Relaxed structures: NbW3S7Se

One point defect at a time was put into NbW3S7Se: S vacancy (site 1 of 7); S vacancy (site 7 of 7). The perfect cell has 24 atoms. Its lattice was held, and the atoms relaxed.

A neutral S vacancy (site 1 of 7) in NbW3S7Se (Pm), 24-atom cell, relaxed in PBE+D3(BJ) (VASP):
23
Lattice="-6.4129 0 0 -3.2064 5.5579 -0.0001 3.2064 -0.0104 -12.0615" pbc="T T T"
S -1.603 4.625 -10.651
S -3.207 1.851 -10.618
S 0 1.851 -10.618
S -4.81 4.629 -10.649
W -1.603 0.908 -9.084
W 1.603 0.907 -9.086
W -3.206 3.718 -9.084
W 0 3.718 -9.084
S -4.81 4.629 -7.531
S -1.603 4.628 -7.532
Se -3.208 1.851 -7.365
Se 0.002 1.851 -7.365
S -4.81 0.933 -4.581
S -1.603 0.984 -4.557
S -6.455 3.667 -4.568
S -3.164 3.667 -4.568
W -6.369 1.836 -3.013
W -3.251 1.836 -3.013
Nb -4.81 4.617 -3.02
Nb -8.016 4.682 -2.966
S -1.603 0.952 -1.469
S -6.388 3.639 -1.435
S -3.232 3.639 -1.435

A neutral S vacancy (site 7 of 7) in NbW3S7Se (Pm), 24-atom cell, relaxed in PBE+D3(BJ) (VASP):
23
Lattice="-6.4129 0 0 -3.2064 5.5579 -0.0001 3.2064 -0.0104 -12.0615" pbc="T T T"
S -4.808 4.638 -10.662
S -1.605 4.638 -10.662
S -3.206 1.864 -10.632
S 0 1.863 -10.635
W -1.603 0.92 -9.104
W 1.603 0.92 -9.104
W -3.206 3.728 -9.1
W 0 3.73 -9.107
S -4.812 4.641 -7.547
S -1.601 4.641 -7.547
Se -3.206 1.86 -7.377
Se 0 1.867 -7.379
S -3.206 3.658 -4.565
S -4.833 0.959 -4.527
S -1.58 0.959 -4.527
W -3.206 1.836 -2.977
W -6.413 1.898 -2.972
Nb -7.948 4.555 -3.013
Nb -4.877 4.555 -3.013
S -4.837 0.899 -1.449
S -1.576 0.899 -1.449
S -6.413 3.661 -1.358
S -3.206 3.697 -1.442
